Relaxed structures: HfFe2Ge

One point defect at a time was put into HfFe2Ge: Fe vacancy; Ge vacancy; Hf vacancy. The perfect cell has 32 atoms. Its lattice was held, and the atoms relaxed.

A neutral Fe vacancy in HfFe2Ge (Fm-3m), 32-atom cell, spin-polarized, relaxed in r2SCAN (our DFT code) (doubtful):
{"group": "F-43m", "cell": {"a": 11.866}, "sites": [["Fe", "4b", 0, 0, 0.5], ["Fe", "4c", 0.25, 0.25, 0.25], ["Fe", "4d", 0.25, 0.25, 0.75], ["Fe", "24f", 0, 0, 0.2536], ["Fe", "24g", 0.0064, 0.25, 0.25], ["Ge", "16e", 0.1241, 0.1241, 0.3759], ["Ge", "16e", 0.1269, 0.1269, 0.8731], ["Hf", "16e", 0.115, 0.115, 0.115], ["Hf", "16e", 0.125, 0.125, 0.625]]}

A neutral Fe vacancy in HfFe2Ge (Fm-3m), 32-atom cell, spin-polarized, relaxed in PBEsol (VASP) (doubtful):
{"group": "F-43m", "cell": {"a": 11.804}, "sites": [["Fe", "4b", 0, 0, 0.5], ["Fe", "4c", 0.25, 0.25, 0.25], ["Fe", "4d", 0.25, 0.25, 0.75], ["Fe", "24f", 0, 0, 0.253], ["Fe", "24g", 0.0018, 0.25, 0.25], ["Ge", "16e", 0.1256, 0.1256, 0.8744], ["Ge", "16e", 0.1265, 0.1265, 0.3735], ["Hf", "16e", 0.1188, 0.1188, 0.1188], ["Hf", "16e", 0.1244, 0.1244, 0.6244]]}

A neutral Ge vacancy in HfFe2Ge (Fm-3m), 32-atom cell, spin-polarized, relaxed in r2SCAN (our DFT code) (doubtful: the run may have ended in a false, metastable or unconverged electronic or spin state):
{"group": "Fm-3m", "cell": {"a": 11.866}, "sites": [["Fe", "32f", 0.1101, 0.1101, 0.3899], ["Fe", "32f", 0.1269, 0.1269, 0.1269], ["Ge", "4a", 0, 0, 0], ["Ge", "24d", 0, 0.25, 0.25], ["Hf", "8c", 0.25, 0.25, 0.25], ["Hf", "24e", 0, 0, 0.2377]]}

A neutral Ge vacancy in HfFe2Ge (Fm-3m), 32-atom cell, spin-polarized, relaxed in PBEsol (VASP) (doubtful):
{"group": "Fm-3m", "cell": {"a": 11.804}, "sites": [["Fe", "32f", 0.1245, 0.1245, 0.1245], ["Fe", "32f", 0.1268, 0.1268, 0.3732], ["Ge", "4a", 0, 0, 0], ["Ge", "24d", 0, 0.25, 0.25], ["Hf", "8c", 0.25, 0.25, 0.25], ["Hf", "24e", 0, 0, 0.2548]]}

A neutral Hf vacancy in HfFe2Ge (Fm-3m), 32-atom cell, spin-polarized, relaxed in r2SCAN (our DFT code) (doubtful: the run may have ended in a false, metastable or unconverged electronic or spin state):
{"group": "Fm-3m", "cell": {"a": 11.866}, "sites": [["Fe", "32f", 0.1052, 0.1052, 0.1052], ["Fe", "32f", 0.1267, 0.1267, 0.3733], ["Ge", "8c", 0.25, 0.25, 0.25], ["Ge", "24e", 0, 0, 0.2629], ["Hf", "4b", 0, 0, 0.5], ["Hf", "24d", 0, 0.25, 0.25]]}

A neutral Hf vacancy in HfFe2Ge (Fm-3m), 32-atom cell, spin-polarized, relaxed in PBEsol (VASP) (doubtful):
{"group": "Fm-3m", "cell": {"a": 11.804}, "sites": [["Fe", "32f", 0.1202, 0.1202, 0.1202], ["Fe", "32f", 0.1248, 0.1248, 0.3752], ["Ge", "8c", 0.25, 0.25, 0.25], ["Ge", "24e", 0, 0, 0.2466], ["Hf", "4b", 0, 0, 0.5], ["Hf", "24d", 0, 0.25, 0.25]]}
